Relaxed structures: CsMnBiCl6

One point defect at a time was put into CsMnBiCl6: Cs interstitial; Bi interstitial. The perfect cell has 27 atoms. Its lattice was held, and the atoms relaxed.

A neutral Cs interstitial in CsMnBiCl6 (P312), 27-atom cell, spin-polarized, relaxed in PBEsol:
{"group": "R32", "cell": {"a": 11.826, "c": 22.734}, "sites": [["Bi", "3a", 0, 0, 0], ["Bi", "6c", 0, 0, 0.3162], ["Cl", "18f", 0.0417, 0.2084, 0.7485], ["Cl", "18f", 0.0774, 0.5273, 0.7185], ["Cl", "18f", 0.105, 0.8935, 0.3881], ["Cs", "3b", 0, 0, 0.5], ["Cs", "9e", 0, 0.6416, 0.5], ["Mn", "9d", 0, 0.3435, 0]]}

A neutral Bi interstitial in CsMnBiCl6 (P312), 27-atom cell, spin-polarized, relaxed in PBEsol:
28
Lattice="-3.414 -5.9131 7.5782 6.8279 0 7.5782 -3.414 5.9131 7.5782" pbc="T T T"
Cl 2.322 0.158 2.92
Cl -1.767 -3.343 5.322
Cl 4.579 0.06 5.437
Cs -0.208 0.019 7.526
Cs -3.08 -5.762 7.686
Cl -3.561 0.299 8.112
Cl 2.451 0.169 9.663
Cl 1.81 3.619 9.757
Cl 2.016 -3.846 10.03
Cl -1.138 -2.313 10.163
Bi -4.646 0.296 10.385
Cl -1.631 2.07 10.464
Bi 3.516 -1.845 11.048
Mn 3.344 2.065 11.057
Bi -3.505 -2.291 11.423
Bi 0.055 3.945 11.725
Mn 0.103 -3.865 11.761
Cl 4.73 0.379 12.198
Mn -3.096 1.778 12.201
Cl 4.197 3.987 12.429
Cl 1.515 1.931 12.738
Cl 1.54 -2.236 12.938
Cl -1.553 -3.556 13.463
Cl -3.12 -0.197 13.471
Cl -1.838 3.214 13.672
Cs -0.153 -0.164 14.947
Cl 1.956 3.583 16.877
Cl 1.819 -3.352 17.029
